Relaxed structures: Sc6FeSe2

In Sc6FeSe2, every Fe atom was replaced by Co or Ru. Each began in the structure of Sc6FeSe2, and the atoms and the lattice relaxed within its symmetry.

Sc6FeSe2 (P-62m), relaxed in PBEsol (VASP):
{"group": "P-62m", "cell": {"a": 7.331, "c": 3.641}, "sites": [["Fe", "1a", 0, 0, 0], ["Sc", "3f", 0, 0.6008, 0], ["Sc", "3g", 0, 0.242, 0.5], ["Se", "2d", "1/3", "2/3", 0.5]]}

Sc6FeSe2 (P-62m), relaxed in mBEEF (VASP):
{"group": "P-62m", "cell": {"a": 7.432, "c": 3.709}, "sites": [["Fe", "1a", 0, 0, 0], ["Sc", "3f", 0, 0.6026, 0], ["Sc", "3g", 0, 0.2403, 0.5], ["Se", "2d", "1/3", "2/3", 0.5]]}

Sc6CoSe2 (P-62m), relaxed in PBEsol (VASP):
{"group": "P-62m", "cell": {"a": 7.366, "c": 3.6}, "sites": [["Co", "1a", 0, 0, 0], ["Sc", "3f", 0, 0.599, 0], ["Sc", "3g", 0, 0.2442, 0.5], ["Se", "2d", "1/3", "2/3", 0.5]]}

Sc6CoSe2 (P-62m), relaxed in mBEEF (VASP):
{"group": "P-62m", "cell": {"a": 7.469, "c": 3.67}, "sites": [["Co", "1a", 0, 0, 0], ["Sc", "3f", 0, 0.6019, 0], ["Sc", "3g", 0, 0.2419, 0.5], ["Se", "2d", "1/3", "2/3", 0.5]]}

Sc6RuSe2 (P-62m), relaxed in PBEsol (VASP):
{"group": "P-62m", "cell": {"a": 7.383, "c": 3.689}, "sites": [["Ru", "1a", 0, 0, 0], ["Sc", "3f", 0, 0.5991, 0], ["Sc", "3g", 0, 0.2489, 0.5], ["Se", "2d", "1/3", "2/3", 0.5]]}

Sc6RuSe2 (P-62m), relaxed in mBEEF (VASP):
{"group": "P-62m", "cell": {"a": 7.471, "c": 3.767}, "sites": [["Ru", "1a", 0, 0, 0], ["Sc", "3f", 0, 0.6027, 0], ["Sc", "3g", 0, 0.2484, 0.5], ["Se", "2d", "1/3", "2/3", 0.5]]}
